Relaxed structures: NbWSe4

In NbWSe4, one W atom in 6 was replaced by V or Mo. All runs used one cell of 36 atoms, in which the atoms and the lattice relaxed.

V substituting for W in NbWSe4 (P-3m1), 1 in 6, relaxed in PBE+D3(BJ) (VASP):
{"group": "P31m", "cell": {"a": 5.801, "c": 25.28}, "sites": [["Nb", "1a", 0, 0, 0.3743], ["Nb", "2b", "1/3", "2/3", 0.3743], ["Nb", "3c", 0, 0.6665, 0.6265], ["Se", "1a", 0, 0, 0.058], ["Se", "1a", 0, 0, 0.1892], ["Se", "1a", 0, 0, 0.5588], ["Se", "1a", 0, 0, 0.6939], ["Se", "2b", "1/3", "2/3", 0.0579], ["Se", "2b", "1/3", "2/3", 0.1893], ["Se", "2b", "1/3", "2/3", 0.5588], ["Se", "2b", "1/3", "2/3", 0.6941], ["Se", "3c", 0, 0.6667, 0.4419], ["Se", "3c", 0, 0.6667, 0.3067], ["Se", "3c", 0, 0.6727, 0.8113], ["Se", "3c", 0, 0.6728, 0.94], ["V", "1a", 0, 0, 0.8757], ["W", "2b", "1/3", "2/3", 0.8757], ["W", "3c", 0, 0.6665, 0.1236]]}

Mo substituting for W in NbWSe4 (P-3m1), 1 in 6, relaxed in PBE+D3(BJ) (VASP) (doubtful):
{"group": "P31m", "cell": {"a": 5.8, "c": 25.335}, "sites": [["Mo", "1a", 0, 0, 0.875], ["Nb", "1a", 0, 0, 0.3748], ["Nb", "2b", "1/3", "2/3", 0.3748], ["Nb", "3c", 0, 0.6667, 0.6254], ["Se", "1a", 0, 0, 0.0593], ["Se", "1a", 0, 0, 0.1904], ["Se", "1a", 0, 0, 0.558], ["Se", "1a", 0, 0, 0.6928], ["Se", "2b", "1/3", "2/3", 0.0593], ["Se", "2b", "1/3", "2/3", 0.1904], ["Se", "2b", "1/3", "2/3", 0.558], ["Se", "2b", "1/3", "2/3", 0.6928], ["Se", "3c", 0, 0.6665, 0.8096], ["Se", "3c", 0, 0.6665, 0.9404], ["Se", "3c", 0, 0.6667, 0.3073], ["Se", "3c", 0, 0.6667, 0.4421], ["W", "2b", "1/3", "2/3", 0.875], ["W", "3c", 0, 0.6667, 0.1249]]}
